Relaxed structures: WN

Films of WN with (11-20) faces were cut to different thicknesses. Each has the bulk's composition, and bare surfaces. The in-plane lattice was held at the bulk's, and all atoms relaxed.

The (11-20) surface of WN (P-6m2), 5.7 Å film, relaxed in PBEsol (VASP):
8
Lattice="2.878 0 0 0 4.9314 0 0 0 17.2707" pbc="T T F"
N 0 0.877 6.581
W 1.439 2.366 6.685
W 1.439 0.01 7.853
N 0 3.322 7.909
N 0 0.857 9.362
W 1.439 2.475 9.418
W 1.439 4.831 10.586
N 0 3.343 10.69

The (11-20) surface of WN (P-6m2), 5.7 Å film, relaxed in PBE (CP2K):
8
Lattice="2.8933 0 0 0 4.9517 0 0 0 17.2707" pbc="T T F"
N 0 0.882 6.575
W 1.447 2.372 6.679
W 1.447 0.01 7.844
N 0 3.338 7.902
N 0 0.862 9.369
W 1.447 2.486 9.427
W 1.447 4.848 10.592
N 0 3.358 10.695

The (11-20) surface of WN (P-6m2), 7.1 Å film, relaxed in PBEsol (VASP):
10
Lattice="2.878 0 0 0 4.9314 0 0 0 18.6943" pbc="T T F"
N 0 0.85 6.572
W 1.439 2.354 6.654
W 1.439 0.023 7.859
N 0 3.328 7.915
N 0 0.822 9.347
W 1.439 2.506 9.347
W 1.439 0.023 10.835
N 0 3.328 10.779
W 1.439 2.354 12.04
N 0 0.85 12.123

The (11-20) surface of WN (P-6m2), 7.1 Å film, relaxed in PBE (CP2K):
10
Lattice="2.8933 0 0 0 4.9517 0 0 0 18.6943" pbc="T T F"
N 0 0.848 6.559
W 1.447 2.359 6.644
W 1.447 0.027 7.844
N 0 3.342 7.908
N 0 0.828 9.347
W 1.447 2.524 9.347
N 0 3.342 10.786
W 1.447 0.027 10.85
N 0 0.848 12.135
W 1.447 2.359 12.05

The (11-20) surface of WN (P-6m2), 8.5 Å film, relaxed in PBEsol (VASP):
12
Lattice="2.878 0 0 0 4.9314 0 0 0 20.1178" pbc="T T F"
N 0 0.831 6.565
W 1.439 2.35 6.677
W 1.439 0.026 7.84
N 0 3.337 7.903
W 1.439 2.489 9.346
N 0 0.829 9.364
W 1.439 0.024 10.772
N 0 3.294 10.753
N 0 0.871 12.214
W 1.439 2.492 12.278
W 1.439 4.816 13.441
N 0 3.297 13.553

The (11-20) surface of WN (P-6m2), 8.5 Å film, relaxed in PBE (CP2K):
12
Lattice="2.8933 0 0 0 4.9517 0 0 0 20.1178" pbc="T T F"
N 0 0.832 6.553
W 1.447 2.356 6.664
W 1.447 0.029 7.823
N 0 3.351 7.895
W 1.447 2.502 9.343
N 0 0.834 9.365
W 1.447 0.026 10.775
N 0 3.31 10.753
N 0 0.876 12.223
W 1.447 2.504 12.295
W 1.447 4.832 13.454
N 0 3.307 13.565

The (11-20) surface of WN (P-6m2), 10.0 Å film, relaxed in PBEsol (VASP):
14
Lattice="2.878 0 0 0 4.9314 0 0 0 21.5414" pbc="T T F"
N 0 0.837 6.569
W 1.439 2.352 6.674
W 1.439 0.032 7.859
N 0 3.345 7.902
W 1.439 2.47 9.311
N 0 0.82 9.359
W 1.439 0.009 10.771
N 0 3.292 10.771
N 0 0.82 12.183
W 1.439 2.47 12.23
N 0 3.345 13.639
W 1.439 0.032 13.683
W 1.439 2.352 14.868
N 0 0.837 14.973

The (11-20) surface of WN (P-6m2), 10.0 Å film, relaxed in PBE (CP2K):
14
Lattice="2.8933 0 0 0 4.9517 0 0 0 21.5414" pbc="T T F"
N 0 0.838 6.554
W 1.447 2.356 6.66
W 1.447 0.035 7.841
N 0 3.36 7.891
W 1.447 2.48 9.302
N 0 0.825 9.356
W 1.447 0.012 10.771
N 0 3.308 10.771
N 0 0.825 12.185
W 1.447 2.48 12.239
W 1.447 0.035 13.7
N 0 3.36 13.651
W 1.447 2.356 14.882
N 0 0.838 14.987
